Relaxed structures: AlB5N6

In AlB5N6, every Al atom was replaced by Sc, In or Sb. Each began in the structure of AlB5N6, and the atoms and the lattice relaxed within its symmetry.

ScB5N6 (R32), held on the lattice of AlB5N6, relaxed in PBE+D3(BJ) (VASP):
{"group": "R32", "cell": {"a": 4.527, "c": 19.285}, "sites": [["B", "6c", 0, 0, 0.3333], ["B", "9e", 0, 0.6671, 0.5], ["N", "9d", 0, 0.5771, 0], ["N", "9e", 0, 0.334, 0.5], ["Sc", "3a", 0, 0, 0]]}
